Relaxed structures: WRh3

The crystal structure of WRh3 was changed from P63/mmc to Pm-3m or I4/mmm. The composition was held, and the atoms and the lattice relaxed within each structure's symmetry.

WRh3 (P63/mmc), relaxed in r2SCAN (our DFT code):
{"group": "P6_3/mmc", "cell": {"a": 5.465, "c": 4.342}, "sites": [["Rh", "6h", 0.1669, 0.3338, 0.25], ["W", "2d", "1/3", "2/3", 0.75]]}

WRh3 (P63/mmc), relaxed in mBEEF (VASP):
{"group": "P6_3/mmc", "cell": {"a": 5.428, "c": 4.312}, "sites": [["Rh", "6h", 0.1671, 0.3341, 0.25], ["W", "2d", "1/3", "2/3", 0.75]]}

WRh3 (P63/mmc), relaxed in r2SCAN+rVV10 (VASP):
{"group": "P6_3/mmc", "cell": {"a": 5.453, "c": 4.332}, "sites": [["Rh", "6h", 0.167, 0.334, 0.25], ["W", "2d", "1/3", "2/3", 0.75]]}

WRh3 (P63/mmc), relaxed in HSEsol (our DFT code):
{"group": "P6_3/mmc", "cell": {"a": 5.41, "c": 4.276}, "sites": [["Rh", "6h", 0.1665, 0.3331, 0.25], ["W", "2d", "1/3", "2/3", 0.75]]}

WRh3 (P63/mmc), relaxed in HSE06 (our DFT code):
{"group": "P6_3/mmc", "cell": {"a": 5.448, "c": 4.301}, "sites": [["Rh", "6h", 0.1667, 0.3334, 0.25], ["W", "2d", "1/3", "2/3", 0.75]]}

WRh3 (P63/mmc), relaxed in vdW-DF-cx (SIESTA):
{"group": "P6_3/mmc", "cell": {"a": 5.462, "c": 4.346}, "sites": [["Rh", "6h", 0.1667, 0.3334, 0.25], ["W", "2d", "1/3", "2/3", 0.75]]}

WRh3 (Pm-3m), relaxed in PBEsol (our DFT code):
{"group": "Pm-3m", "cell": {"a": 3.817}, "sites": [["Rh", "3c", 0, 0.5, 0.5], ["W", "1a", 0, 0, 0]]}

WRh3 (Pm-3m), relaxed in mBEEF (VASP):
{"group": "Pm-3m", "cell": {"a": 3.808}, "sites": [["Rh", "3c", 0, 0.5, 0.5], ["W", "1a", 0, 0, 0]]}

WRh3 (Pm-3m), relaxed in r2SCAN+rVV10 (VASP):
{"group": "Pm-3m", "cell": {"a": 3.824}, "sites": [["Rh", "3c", 0, 0.5, 0.5], ["W", "1a", 0, 0, 0]]}

WRh3 (Pm-3m), relaxed in HSEsol (our DFT code):
{"group": "Pm-3m", "cell": {"a": 3.789}, "sites": [["Rh", "3c", 0, 0.5, 0.5], ["W", "1a", 0, 0, 0]]}

WRh3 (Pm-3m), relaxed in HSE06 (our DFT code):
{"group": "Pm-3m", "cell": {"a": 3.814}, "sites": [["Rh", "3c", 0, 0.5, 0.5], ["W", "1a", 0, 0, 0]]}

WRh3 (Pm-3m), relaxed in vdW-DF-cx (SIESTA):
{"group": "Pm-3m", "cell": {"a": 3.833}, "sites": [["Rh", "3c", 0, 0.5, 0.5], ["W", "1a", 0, 0, 0]]}

WRh3 (I4/mmm), relaxed in PBEsol (our DFT code):
{"group": "I4/mmm", "cell": {"a": 3.817, "c": 15.274}, "sites": [["Rh", "4c", 0, 0.5, 0], ["Rh", "4d", 0, 0.5, 0.25], ["Rh", "4e", 0, 0, 0.3785], ["W", "4e", 0, 0, 0.1286]]}

WRh3 (I4/mmm), relaxed in mBEEF (VASP):
{"group": "I4/mmm", "cell": {"a": 3.805, "c": 15.245}, "sites": [["Rh", "4c", 0, 0.5, 0], ["Rh", "4d", 0, 0.5, 0.25], ["Rh", "4e", 0, 0, 0.3789], ["W", "4e", 0, 0, 0.1289]]}

WRh3 (I4/mmm), relaxed in r2SCAN+rVV10 (VASP):
{"group": "I4/mmm", "cell": {"a": 3.825, "c": 15.308}, "sites": [["Rh", "4c", 0, 0.5, 0], ["Rh", "4d", 0, 0.5, 0.25], ["Rh", "4e", 0, 0, 0.3786], ["W", "4e", 0, 0, 0.1289]]}

WRh3 (I4/mmm), relaxed in HSEsol (our DFT code):
{"group": "I4/mmm", "cell": {"a": 3.79, "c": 15.157}, "sites": [["Rh", "4c", 0, 0.5, 0], ["Rh", "4d", 0, 0.5, 0.25], ["Rh", "4e", 0, 0, 0.3786], ["W", "4e", 0, 0, 0.1288]]}

WRh3 (I4/mmm), relaxed in HSE06 (our DFT code):
{"group": "I4/mmm", "cell": {"a": 3.815, "c": 15.262}, "sites": [["Rh", "4c", 0, 0.5, 0], ["Rh", "4d", 0, 0.5, 0.25], ["Rh", "4e", 0, 0, 0.3787], ["W", "4e", 0, 0, 0.129]]}

WRh3 (I4/mmm), relaxed in vdW-DF-cx (SIESTA):
{"group": "I4/mmm", "cell": {"a": 3.834, "c": 15.332}, "sites": [["Rh", "4c", 0, 0.5, 0], ["Rh", "4d", 0, 0.5, 0.25], ["Rh", "4e", 0, 0, 0.3785], ["W", "4e", 0, 0, 0.1286]]}
